Relaxed structures: CdSnO3

Films of CdSnO3 with (100) faces were cut to different thicknesses. Each has the bulk's composition, and bare surfaces. Indices refer to the conventional cell of the ordered crystal (C2/m). The in-plane lattice was held at the bulk's, and all atoms relaxed.

CdSnO3 (C2/m), relaxed in optB88-vdW (SIESTA):
{"group": "C2/m", "cell": {"a": 12.251, "b": 3.339, "c": 7.246, "beta": 106.49}, "sites": [["Cd", "4i", 0.1389, 0.5, 0.3442], ["O", "4i", 0.0426, 0.5, 0.8226], ["O", "4i", 0.1596, 0, 0.5554], ["O", "4i", 0.2168, 0, 0.1313], ["Sn", "4i", 0.147, 0, 0.829]]}

The (100) surface of CdSnO3 (C2/m), 5.8 Å film, relaxed in PBE (VASP):
10
Lattice="3.301 0 0 0 7.5508 0 0 0 17.7316" pbc="T T F"
O 1.651 6.047 6.492
Sn 0 5.732 7.6
Cd 1.651 2.085 7.717
O 0 3.596 7.666
O 0 0.224 8.445
O 1.651 5.522 9.287
Cd 0 3.661 10.015
Sn 1.651 0.014 10.132
O 1.651 2.15 10.065
O 0 7.25 11.24

The (100) surface of CdSnO3 (C2/m), 5.8 Å film, relaxed in optB88-vdW (SIESTA):
10
Lattice="3.3388 0 0 0 7.2451 0 0 0 17.7316" pbc="T T F"
O 1.669 5.984 6.427
Sn 0 5.54 7.522
O 0 3.417 7.622
Cd 1.669 1.931 7.711
O 0 0.261 8.484
O 1.669 5.252 9.248
Cd 0 3.582 10.02
O 1.669 2.096 10.11
Sn 1.669 7.219 10.209
O 0 6.775 11.304

The (100) surface of CdSnO3 (C2/m), 11.6 Å film, relaxed in PBE (VASP):
20
Lattice="3.301 0 0 0 7.5508 0 0 0 23.5327" pbc="T T F"
O 1.651 5.98 6.461
Sn 0 5.718 7.594
Cd 1.651 2.173 7.712
O 0 3.625 7.789
O 0 0.208 8.418
O 1.651 5.592 9.24
Sn 1.651 0.009 9.984
O 1.651 2.063 9.984
Cd 0 3.61 10.199
O 0 7.298 11.216
O 0 4.194 12.316
Cd 0 0.332 13.333
O 1.651 1.878 13.549
Sn 1.651 3.932 13.549
O 1.651 5.9 14.293
O 0 3.734 15.115
O 0 0.317 15.744
Cd 1.651 1.768 15.821
Sn 0 5.774 15.938
O 1.651 5.511 17.071

The (100) surface of CdSnO3 (C2/m), 11.6 Å film, relaxed in optB88-vdW (SIESTA):
20
Lattice="3.3388 0 0 0 7.2451 0 0 0 23.5327" pbc="T T F"
O 1.669 6.024 6.368
Sn 0 5.609 7.478
O 0 3.516 7.638
Cd 1.669 2.077 7.661
O 0 0.33 8.422
O 1.669 5.372 9.188
Sn 1.669 0.074 10.048
O 1.669 2.132 9.989
Cd 0 3.655 10.106
O 0 6.928 11.242
O 0 4.099 12.291
Cd 0 0.127 13.426
O 1.669 1.65 13.543
Sn 1.669 3.708 13.485
O 1.669 5.655 14.345
O 0 3.452 15.11
O 0 0.265 15.895
Cd 1.669 1.705 15.872
Sn 0 5.418 16.055
O 1.669 5.003 17.164

The (100) surface of CdSnO3 (C2/m), 17.4 Å film, relaxed in PBE (VASP):
30
Lattice="3.301 0 0 0 7.5508 0 0 0 29.3337" pbc="T T F"
O 1.651 5.969 6.461
Sn 0 5.71 7.595
Cd 1.651 2.161 7.718
O 0 3.616 7.791
O 0 0.197 8.419
O 1.651 5.585 9.243
O 1.651 2.049 9.989
Sn 1.651 7.549 9.989
Cd 0 3.604 10.193
O 0 7.3 11.227
O 0 4.123 12.309
Cd 0 0.42 13.317
Sn 1.651 3.898 13.562
O 1.651 1.878 13.701
O 1.651 5.883 14.255
O 0 3.804 15.078
O 0 0.258 15.633
Sn 0 5.789 15.772
Cd 1.651 1.717 16.017
O 1.651 5.564 17.024
O 1.651 2.387 18.106
Cd 1.651 6.083 19.141
O 0 0.087 19.344
Sn 0 2.138 19.345
O 0 4.102 20.091
O 1.651 1.94 20.915
O 1.651 6.071 21.542
Cd 0 7.526 21.616
Sn 1.651 3.977 21.739
O 0 3.718 22.873

The (100) surface of CdSnO3 (C2/m), 17.4 Å film, relaxed in optB88-vdW (SIESTA):
30
Lattice="3.3388 0 0 0 7.2451 0 0 0 29.3337" pbc="T T F"
O 1.669 5.918 6.34
Sn 0 5.51 7.451
Cd 1.669 1.982 7.633
O 0 3.421 7.615
O 0 0.234 8.391
O 1.669 5.282 9.166
O 1.669 2.036 9.959
Sn 1.669 7.225 10.016
Cd 0 3.554 10.085
O 0 6.891 11.23
O 0 4.081 12.236
Cd 0 0.282 13.36
Sn 1.669 3.763 13.458
O 1.669 1.736 13.605
O 1.669 5.715 14.275
O 0 3.58 15.059
O 0 0.314 15.729
Sn 0 5.532 15.876
Cd 1.669 1.768 15.974
O 1.669 5.214 17.098
O 1.669 2.404 18.103
Cd 1.669 5.741 19.249
Sn 0 2.069 19.317
O 0 0.014 19.375
O 0 4.013 20.167
O 1.669 1.816 20.943
Cd 0 0.068 21.701
O 1.669 5.874 21.718
Sn 1.669 3.785 21.883
O 0 3.377 22.994
